Relaxed structures: CoVS3

One point defect at a time was put into CoVS3: S vacancy (4-fold site); V-on-Co antisite. The perfect cell has 30 atoms. Its lattice was held, and the atoms relaxed.

CoVS3 (P21/m), relaxed in r2SCAN+rVV10:
{"group": "P2_1/m", "cell": {"a": 5.934, "b": 3.268, "c": 7.958, "beta": 105.32}, "sites": [["Co", "2e", 0.268, 0.25, 0.514], ["S", "2e", 0.0319, 0.75, 0.347], ["S", "2e", 0.2629, 0.75, 0.994], ["S", "2e", 0.4865, 0.75, 0.6538], ["V", "2e", 0.1247, 0.25, 0.1423]]}

CoVS3 (P21/m), relaxed in rVV10:
{"group": "P2_1/m", "cell": {"a": 6.042, "b": 3.324, "c": 8.017, "beta": 105.45}, "sites": [["Co", "2e", 0.2687, 0.25, 0.5131], ["S", "2e", 0.0315, 0.75, 0.3468], ["S", "2e", 0.2607, 0.75, 0.9935], ["S", "2e", 0.4847, 0.75, 0.6545], ["V", "2e", 0.1261, 0.25, 0.1455]]}

A neutral S vacancy (4-fold site) in CoVS3 (P21/m), 30-atom cell, spin-polarized, relaxed in r2SCAN+rVV10 (doubtful):
29
Lattice="5.9036 -3.2681 -0.5981 -2.8649 0 -7.424 5.9036 6.5361 -0.5981" pbc="T T T"
S 4.557 -0.845 -8.091
S 1.546 0.84 -7.846
S 1.551 4.015 -7.73
S -1.317 -0.776 -7.515
V 8.602 2.552 -7.367
V 2.958 2.379 -6.867
V 2.641 -0.877 -6.728
S 6.841 2.439 -5.731
S 3.846 -2.45 -5.368
S 3.882 0.819 -5.395
S 3.864 4.056 -5.442
S 0.903 -0.791 -5.149
Co 8.812 2.457 -4.642
Co 5.969 0.826 -4.506
Co 5.977 4.088 -4.55
Co 2.893 -0.81 -4.085
Co 2.953 2.458 -4.086
Co 0.052 0.844 -3.924
S 7.937 0.761 -3.566
S 7.94 4.109 -3.486
S 5.089 -0.797 -3.29
S 5.091 2.489 -3.158
S 5.043 5.666 -3.184
S 2.043 0.863 -2.961
V 6.25 0.746 -1.882
V 6.199 4.157 -1.745
V 0.369 0.823 -1.304
S 7.528 2.427 -0.821
S 4.358 -2.436 -0.559

A neutral S vacancy (4-fold site) in CoVS3 (P21/m), 30-atom cell, spin-polarized, relaxed in rVV10 (doubtful):
29
Lattice="6.0108 -3.3243 -0.6109 -2.9056 0 -7.4722 6.0108 6.6487 -0.6109" pbc="T T T"
S 4.684 -0.834 -8.182
S 1.572 0.884 -7.889
S 1.573 4.101 -7.867
S -1.315 -0.824 -7.609
V 8.807 2.521 -7.507
V 2.952 2.492 -6.961
V 2.761 -0.867 -6.897
S 6.993 2.451 -5.792
S 3.937 -2.484 -5.471
S 3.936 0.862 -5.467
S 3.932 4.116 -5.47
S 0.963 -0.786 -5.18
Co 8.987 2.485 -4.7
Co 6.114 4.149 -4.581
Co 6.068 0.831 -4.511
Co 2.953 -0.818 -4.099
Co 2.984 2.494 -4.078
Co 0.048 0.843 -3.9
S 8.055 0.785 -3.582
S 8.1 4.158 -3.532
S 5.178 -0.819 -3.277
S 5.175 2.515 -3.194
S 5.155 5.786 -3.192
S 2.042 0.879 -2.971
V 6.361 0.811 -1.824
V 6.347 4.165 -1.847
V 0.359 0.833 -1.195
S 10.448 4.153 -1.123
S 7.656 2.488 -0.798

A neutral V-on-Co antisite in CoVS3 (P21/m), 30-atom cell, spin-polarized, relaxed in r2SCAN+rVV10 (doubtful):
30
Lattice="5.9036 -3.2681 -0.5981 -2.8649 0 -7.424 5.9036 6.5361 -0.5981" pbc="T T T"
S 7.421 4.061 -8.456
S 4.577 -0.755 -8.109
S 4.651 2.442 -8.067
V 2.693 2.5 -6.85
V 2.712 -0.715 -6.825
V 2.755 5.573 -6.84
S 6.905 2.442 -5.728
S 3.878 -2.498 -5.516
S 3.853 0.875 -5.425
S 3.872 4.06 -5.41
S 0.841 -0.806 -5.285
S 0.995 2.467 -5.137
Co 8.85 2.479 -4.651
Co 6.019 0.825 -4.559
Co 6.043 4.104 -4.562
V 2.896 -0.885 -4.042
Co 0.116 0.813 -3.999
Co 2.927 2.469 -4.03
S 7.976 0.849 -3.484
S 7.95 4.002 -3.36
S 5.148 -0.809 -3.197
S 5.085 2.459 -3.222
S 5.109 5.719 -3.214
S 2.04 0.874 -2.815
V 6.237 0.945 -1.775
V 6.215 -2.427 -1.727
V 6.218 3.922 -1.746
S 7.435 5.648 -0.765
S 4.328 0.845 -0.554
S 4.293 4.082 -0.554

A neutral V-on-Co antisite in CoVS3 (P21/m), 30-atom cell, spin-polarized, relaxed in rVV10:
30
Lattice="6.0108 -3.3243 -0.6109 -2.9056 0 -7.4722 6.0108 6.6487 -0.6109" pbc="T T T"
S 7.567 4.128 -8.532
S 4.724 -0.798 -8.164
S 4.729 2.452 -8.148
V 2.775 -0.763 -6.995
V 2.808 2.562 -6.898
V 2.822 5.669 -6.904
S 7.061 2.475 -5.783
S 3.918 -2.492 -5.477
S 3.917 0.823 -5.484
S 3.976 4.15 -5.47
S 0.781 -0.821 -5.441
S 1.045 2.502 -5.169
Co 9.026 2.5 -4.674
Co 6.145 0.831 -4.593
Co 6.241 4.213 -4.621
V 2.63 -0.838 -4.166
Co 3.004 2.488 -4.052
Co 0.196 0.776 -4.011
S 8.129 0.834 -3.509
S 8.14 4.087 -3.372
S 5.177 -0.812 -3.208
S 5.214 2.491 -3.22
S 5.23 5.826 -3.213
S 2.112 0.899 -2.775
V 6.315 -2.332 -1.784
V 6.347 0.8 -1.813
V 6.354 4.028 -1.719
S 4.429 0.883 -0.516
S 4.395 4.138 -0.51
S 1.532 -0.835 -0.191
